Ni2GeSi (P21)

Ni2GeSi was derived from Co2GeSi (P21; itself made from CoSi by substitution) by replacing Co by Ni.

How was it computed?
Structure relaxed by PBE in the program VASP. Relaxed separately: the machine-learned potential MACE-MPA-0.

Computing times, on virtual CPUs of a shared server
Method | k-points | One run
PBE (VASP) | 8×8×8 | 5.3 min on 2 CPUs
MACE-MPA-0 | n/a | under 1 s on 1 CPU
One run is the wall time to compute the 8-atom cell from scratch, at fixed geometry with those k-points, plus any analysis of its bands, orbitals and charges, which differs between methods.

The density of states is a broadened average over interpolated bands, and can be 20% or more from the value at the Fermi level itself. The properties listed below are for a state with no moment on Ni.

What does the calculation predict?
Property | PBE | MACE-MPA-0
Formation energy (eV/atom) | −0.266 | −0.309
Volume per atom (Å³) | 12.45 | 12.10
Bulk modulus (GPa) | n/a | 157
Density of states at E_F (states/eV per atom) | 0.33 | n/a

It has no band gap in PBE, and the states at the Fermi level are mainly Ni d.

What is known of its stability?
At 0 K, MACE-MPA-0 finds no imaginary vibration in a supercell of 64 atoms.

Where are the atoms?
The crystal is monoclinic (P21). Its primitive cell in POSCAR format:
Ni2GeSi
1.0
4.7018 0 -0.0802
0 4.5541 0
-0.0808 0 4.6511
Si Ni Ge
2 4 2
Direct
0.4183 0.6547 0.1531
0.5817 0.1547 0.8469
0.4136 0.1375 0.3461
0.109 0.3581 0.8729
0.5864 0.6375 0.6539
0.891 0.8581 0.1271
0.0922 0.8496 0.6516
0.9078 0.3496 0.3484